Relaxed structures: CaMg2Sb2

Films of CaMg2Sb2 with (0001) faces were cut to different thicknesses. Each has the bulk's composition, and bare surfaces. The in-plane lattice was held at the bulk's, and all atoms relaxed.

The (0001) surface of CaMg2Sb2 (P-3m1), 7.5 Å film, relaxed in PBEsol (VASP):
5
Lattice="4.6424 0 0 -2.3212 4.0205 0 0 0 18.4977" pbc="T T F"
Mg 2.321 1.34 6.743
Sb 0 2.68 7.357
Ca 0 0 9.249
Sb 2.321 1.34 11.14
Mg 0 2.68 11.755

The (0001) surface of CaMg2Sb2 (P-3m1), 14.9 Å film, relaxed in PBEsol (VASP):
10
Lattice="4.6424 0 0 -2.3212 4.0205 0 0 0 25.9608" pbc="T T F"
Mg 2.321 1.34 6.732
Sb 0 2.68 7.351
Ca 0 0 9.256
Sb 2.321 1.34 11.05
Mg 0 2.68 11.995
Mg 2.321 1.34 13.966
Sb 0 2.68 14.911
Ca 0 0 16.705
Sb 2.321 1.34 18.609
Mg 0 2.68 19.229

The (0001) surface of CaMg2Sb2 (P-3m1), 22.4 Å film, relaxed in PBEsol (VASP):
15
Lattice="4.6424 0 0 -2.3212 4.0205 0 0 0 33.4239" pbc="T T F"
Mg 2.321 1.34 6.73
Sb 0 2.68 7.35
Ca 0 0 9.254
Sb 2.321 1.34 11.048
Mg 0 2.68 11.994
Mg 2.321 1.34 13.962
Sb 0 2.68 14.909
Ca 0 0 16.712
Sb 2.321 1.34 18.515
Mg 0 2.68 19.462
Mg 2.321 1.34 21.43
Sb 0 2.68 22.376
Ca 0 0 24.17
Sb 2.321 1.34 26.074
Mg 0 2.68 26.694
